Relaxed structures: Ba2BiNbO6

Hydrostatic pressure was applied to Ba2BiNbO6. The atoms and the lattice relaxed at each pressure.

Ba2BiNbO6 (Amm2), at 2.5 GPa, relaxed in r2SCAN (VASP) (doubtful: the k-mesh, or the interpolation on it, may be too coarse):
{"group": "Amm2", "cell": {"a": 8.254, "b": 6.248, "c": 6.327}, "sites": [["Ba", "4c", 0.2397, 0, 0.0264], ["Bi", "2a", 0, 0, 0.5059], ["Nb", "2b", 0.5, 0, 0.5415], ["O", "4c", 0.2826, 0, 0.4474], ["O", "4d", 0, 0.2416, 0.2503], ["O", "4e", 0.5, 0.2291, 0.732]]}

Ba2BiNbO6 (Amm2), at 2.5 GPa, relaxed in PBEsol (VASP) (doubtful: the k-mesh, or the interpolation on it, may be too coarse):
{"group": "Amm2", "cell": {"a": 8.205, "b": 6.198, "c": 6.287}, "sites": [["Ba", "4c", 0.2403, 0, 0.0291], ["Bi", "2a", 0, 0, 0.5071], ["Nb", "2b", 0.5, 0, 0.5408], ["O", "4c", 0.2817, 0, 0.4461], ["O", "4d", 0, 0.2393, 0.2472], ["O", "4e", 0.5, 0.2308, 0.7335]]}

Ba2BiNbO6 (Amm2), at 5 GPa, relaxed in r2SCAN (VASP) (doubtful: the k-mesh, or the interpolation on it, may be too coarse):
{"group": "Amm2", "cell": {"a": 8.212, "b": 6.188, "c": 6.258}, "sites": [["Ba", "4c", 0.2401, 0, 0.022], ["Bi", "2a", 0, 0, 0.5065], ["Nb", "2b", 0.5, 0, 0.5394], ["O", "4c", 0.2814, 0, 0.4473], ["O", "4d", 0, 0.2436, 0.2529], ["O", "4e", 0.5, 0.2304, 0.7347]]}

Ba2BiNbO6 (Amm2), at 5 GPa, relaxed in PBEsol (VASP) (doubtful: the k-mesh, or the interpolation on it, may be too coarse):
{"group": "Amm2", "cell": {"a": 8.157, "b": 6.147, "c": 6.22}, "sites": [["Ba", "4c", 0.2404, 0, 0.0248], ["Bi", "2a", 0, 0, 0.5084], ["Nb", "2b", 0.5, 0, 0.5392], ["O", "4c", 0.2806, 0, 0.4456], ["O", "4d", 0, 0.2399, 0.2496], ["O", "4e", 0.5, 0.2319, 0.7361]]}

Ba2BiNbO6 (Amm2), at 7.5 GPa, relaxed in r2SCAN (VASP) (doubtful):
{"group": "Amm2", "cell": {"a": 8.261, "b": 6.047, "c": 6.09}, "sites": [["Ba", "4c", 0.2478, 0, 0.0114], ["Bi", "2a", 0, 0, 0.5026], ["Nb", "2b", 0.5, 0, 0.5261], ["O", "4c", 0.2765, 0, 0.4556], ["O", "4d", 0, 0.2495, 0.7545], ["O", "4e", 0.5, 0.2339, 0.744]]}
